Relaxed structures: In4P2AsSb

One point defect at a time was put into In4P2AsSb: As-on-P antisite; P-on-Sb antisite. The perfect cell has 32 atoms. Its lattice was held, and the atoms relaxed.

In4P2AsSb (P-4m2), relaxed in HSE06:
{"group": "P-4m2", "cell": {"a": 4.321, "c": 12.235}, "sites": [["As", "1c", 0.5, 0.5, 0.5], ["In", "2g", 0, 0.5, 0.1422], ["In", "2g", 0, 0.5, 0.6243], ["P", "2e", 0, 0, 0.259], ["Sb", "1b", 0.5, 0.5, 0]]}

In4P2AsSb (P-4m2), relaxed in r2SCAN+SOC:
{"group": "P-4m2", "cell": {"a": 4.326, "c": 12.224}, "sites": [["As", "1c", 0.5, 0.5, 0.5], ["In", "2g", 0, 0.5, 0.1425], ["In", "2g", 0, 0.5, 0.624], ["P", "2e", 0, 0, 0.2593], ["Sb", "1b", 0.5, 0.5, 0]]}

A neutral As-on-P antisite in In4P2AsSb (P-4m2), 32-atom cell, relaxed in HSE06:
32
Lattice="0 8.6414 0 -8.6414 0 0 4.3207 4.3207 12.2346" pbc="T T T"
In -4.321 2.162 1.743
In 0 2.212 1.699
In 0 6.43 1.699
In -4.321 6.479 1.743
P -4.321 4.321 3.168
P 0 4.321 3.175
P -4.321 8.641 3.168
As 0 8.641 3.162
In -6.476 4.321 4.596
In -2.165 4.321 4.596
In -6.439 8.641 4.633
In -2.202 8.641 4.633
As -6.471 2.171 6.13
As -2.17 2.171 6.13
As -6.471 6.47 6.13
As -2.17 6.47 6.13
In 0 6.474 7.632
In 0 10.808 7.632
In -4.321 6.47 7.657
In -4.321 10.813 7.657
P 0 8.641 9.04
P -4.321 4.321 9.089
P 0 4.321 9.067
P -4.321 8.641 9.066
In -2.156 4.321 10.503
In 2.156 4.321 10.503
In -2.148 8.641 10.475
In 2.148 8.641 10.475
Sb -2.147 6.492 12.222
Sb 2.147 6.492 12.222
Sb -2.147 10.791 12.222
Sb 2.147 10.791 12.222

A neutral As-on-P antisite in In4P2AsSb (P-4m2), 32-atom cell, relaxed in PBEsol:
32
Lattice="0 8.6137 0 -8.6137 0 0 4.3068 4.3068 12.1797" pbc="T T T"
In -4.307 2.155 1.742
In 0 2.206 1.696
In 0 6.407 1.696
In -4.307 6.459 1.742
As 0 8.614 3.149
P -4.307 4.307 3.156
P 0 4.307 3.164
P -4.307 8.614 3.156
In -6.455 4.307 4.576
In -2.159 4.307 4.576
In -6.418 8.614 4.614
In -2.196 8.614 4.614
As -6.45 2.165 6.103
As -2.164 2.165 6.103
As -6.45 6.449 6.103
As -2.164 6.449 6.103
In -4.307 6.449 7.624
In 0 6.453 7.597
In -4.307 10.779 7.624
In 0 10.775 7.597
P -4.307 4.307 9.049
P 0 4.307 9.025
P -4.307 8.614 9.024
P 0 8.614 8.995
In -2.14 8.614 10.42
In 2.14 8.614 10.42
In -2.148 4.307 10.45
In 2.148 4.307 10.45
Sb -2.139 6.472 12.167
Sb 2.139 6.472 12.167
Sb -2.139 10.755 12.167
Sb 2.139 10.755 12.167

A neutral As-on-P antisite in In4P2AsSb (P-4m2), 32-atom cell, relaxed in r2SCAN:
32
Lattice="0 8.655 0 -8.655 0 0 4.3275 4.3275 12.2189" pbc="T T T"
In -4.327 2.165 1.744
In 0 2.214 1.701
In 0 6.441 1.701
In -4.327 6.49 1.744
P -4.327 4.328 3.168
P 0 4.327 3.175
P -4.328 8.655 3.168
As 0 8.655 3.162
In -6.486 4.327 4.594
In -2.169 4.327 4.594
In -6.45 8.655 4.63
In -2.205 8.655 4.63
As -6.481 2.174 6.122
As -2.174 2.174 6.122
As -6.481 6.481 6.122
As -2.174 6.481 6.122
In -4.328 6.48 7.645
In 0 6.485 7.619
In -4.328 10.83 7.645
In 0 10.825 7.619
P 0 8.655 9.024
P -4.327 4.328 9.074
P 0 4.328 9.052
P -4.327 8.655 9.051
In -2.159 4.327 10.486
In 2.159 4.327 10.486
In -2.151 8.655 10.458
In 2.151 8.655 10.458
Sb -2.151 6.502 12.207
Sb 2.151 6.502 12.207
Sb -2.151 10.808 12.207
Sb 2.151 10.808 12.207

A neutral As-on-P antisite in In4P2AsSb (P-4m2), 32-atom cell, relaxed in r2SCAN+SOC:
32
Lattice="0 8.6523 0 -8.6523 0 0 4.3261 4.3261 12.2235" pbc="T T T"
In -4.326 2.165 1.745
In 0 2.214 1.702
In 0 6.439 1.702
In -4.326 6.488 1.745
P -4.326 4.326 3.169
P 0 4.326 3.176
P -4.326 8.652 3.169
As 0 8.652 3.163
In -6.484 4.326 4.595
In -2.168 4.326 4.595
In -6.448 8.652 4.631
In -2.204 8.652 4.631
As -6.479 2.174 6.124
As -2.173 2.174 6.124
As -6.479 6.479 6.124
As -2.173 6.479 6.124
In -4.326 6.478 7.647
In 0 6.482 7.622
In -4.326 10.826 7.647
In 0 10.822 7.622
P 0 8.652 9.028
P -4.326 4.326 9.077
P 0 4.326 9.055
P -4.326 8.652 9.054
In -2.159 4.326 10.489
In 2.159 4.326 10.489
In -2.151 8.652 10.462
In 2.151 8.652 10.462
Sb -2.15 6.5 12.212
Sb 2.15 6.5 12.212
Sb -2.15 10.804 12.212
Sb 2.15 10.804 12.212

A neutral P-on-Sb antisite in In4P2AsSb (P-4m2), 32-atom cell, relaxed in HSE06:
{"group": "I-4m2", "cell": {"a": 8.641, "c": 24.469}, "sites": [["As", "2a", 0, 0, 0], ["As", "2b", 0, 0, 0.5], ["As", "4f", 0, 0.5, 0.0031], ["In", "8i", 0, 0.2458, 0.4354], ["In", "8i", 0, 0.2488, 0.1786], ["In", "8i", 0, 0.2522, 0.9385], ["In", "8i", 0, 0.2646, 0.6844], ["P", "2d", 0, 0.5, 0.75], ["P", "16j", 0.2457, 0.2537, 0.6222], ["Sb", "2c", 0, 0.5, 0.25], ["Sb", "4e", 0, 0, 0.25]]}

A neutral P-on-Sb antisite in In4P2AsSb (P-4m2), 32-atom cell, relaxed in PBEsol:
{"group": "I-4m2", "cell": {"a": 8.614, "c": 24.359}, "sites": [["As", "2c", 0, 0.5, 0.25], ["As", "2d", 0, 0.5, 0.75], ["As", "4e", 0, 0, 0.2534], ["In", "8i", 0, 0.2348, 0.9343], ["In", "8i", 0, 0.2475, 0.1886], ["In", "8i", 0, 0.2514, 0.4282], ["In", "8i", 0, 0.2545, 0.6852], ["P", "2a", 0, 0, 0], ["P", "16j", 0.2454, 0.2461, 0.8722], ["Sb", "2b", 0, 0, 0.5], ["Sb", "4f", 0, 0.5, 0.5001]]}

A neutral P-on-Sb antisite in In4P2AsSb (P-4m2), 32-atom cell, relaxed in r2SCAN:
{"group": "I-4m2", "cell": {"a": 8.655, "c": 24.438}, "sites": [["As", "2a", 0, 0, 0], ["As", "2b", 0, 0, 0.5], ["As", "4f", 0, 0.5, 0.0033], ["In", "8i", 0, 0.2455, 0.4354], ["In", "8i", 0, 0.2488, 0.1784], ["In", "8i", 0, 0.2524, 0.9387], ["In", "8i", 0, 0.2648, 0.6843], ["P", "2d", 0, 0.5, 0.75], ["P", "16j", 0.2456, 0.2538, 0.6221], ["Sb", "2c", 0, 0.5, 0.25], ["Sb", "4e", 0, 0, 0.25]]}

A neutral P-on-Sb antisite in In4P2AsSb (P-4m2), 32-atom cell, relaxed in r2SCAN+SOC:
{"group": "I-4m2", "cell": {"a": 8.652, "c": 24.447}, "sites": [["As", "2c", 0, 0.5, 0.25], ["As", "2d", 0, 0.5, 0.75], ["As", "4e", 0, 0, 0.2533], ["In", "8i", 0, 0.2351, 0.9343], ["In", "8i", 0, 0.2476, 0.1887], ["In", "8i", 0, 0.2513, 0.4284], ["In", "8i", 0, 0.2544, 0.6854], ["P", "2a", 0, 0, 0], ["P", "16j", 0.2456, 0.2462, 0.8721], ["Sb", "2b", 0, 0, 0.5], ["Sb", "4f", 0, 0.5, 0.5001]]}
